Relaxed structures: AlCu

Films of AlCu with (100) faces were cut to different thicknesses. Each has the bulk's composition, and bare surfaces. Indices refer to the conventional cell of the ordered crystal (C2/m). The in-plane lattice was held at the bulk's, and all atoms relaxed.

AlCu (C2/m), relaxed in PBE (GPAW):
{"group": "C2/m", "cell": {"a": 8.809, "b": 2.962, "c": 4.336, "beta": 103.21}, "sites": [["Al", "4i", 0.1197, 0, 0.3427], ["Cu", "4i", 0.126, 0.5, 0.8531]]}

The (100) surface of AlCu (C2/m), 4.3 Å film, relaxed in PBE (GPAW):
4
Lattice="2.9619 0 0 0 4.3356 0 0 0 15.1683" pbc="T T F"
Al 1.481 1.994 6.49
Cu 0 4.162 6.496
Cu 0 1.994 8.672
Al 1.481 4.162 8.679

The (100) surface of AlCu (C2/m), 8.6 Å film, relaxed in PBE (GPAW):
8
Lattice="2.9619 0 0 0 4.3356 0 0 0 19.4837" pbc="T T F"
Al 1.481 1.537 6.471
Cu 0 3.687 6.484
Al 1.481 3.863 8.578
Cu 0 1.73 8.72
Cu 1.481 0.999 10.763
Al 0 3.202 10.906
Al 0 1.193 13.012
Cu 1.481 3.378 13

The (100) surface of AlCu (C2/m), 12.9 Å film, relaxed in PBE (GPAW):
12
Lattice="2.9619 0 0 0 4.3356 0 0 0 23.799" pbc="T T F"
Al 1.481 1.289 6.478
Cu 0 3.464 6.485
Al 1.481 3.465 8.576
Cu 0 1.315 8.735
Cu 1.481 0.552 10.793
Al 0 2.769 10.884
Al 0 0.87 12.915
Cu 1.481 3.088 13.007
Cu 0 2.325 15.064
Al 1.481 0.175 15.223
Cu 0 0.175 17.314
Al 1.481 2.351 17.321

The (100) surface of AlCu (C2/m), 17.3 Å film, relaxed in PBE (GPAW):
16
Lattice="2.9619 0 0 0 4.3356 0 0 0 28.1144" pbc="T T F"
Al 1.481 1.308 6.481
Cu 0 3.458 6.506
Al 1.481 3.648 8.597
Cu 0 1.513 8.729
Cu 1.481 0.764 10.802
Al 0 2.907 10.896
Al 0 0.517 12.921
Cu 1.481 2.658 13.011
Cu 0 1.892 15.103
Al 1.481 4.032 15.193
Al 1.481 1.643 17.219
Cu 0 3.785 17.313
Cu 1.481 3.037 19.385
Al 0 0.901 19.517
Cu 1.481 1.091 21.608
Al 0 3.242 21.633
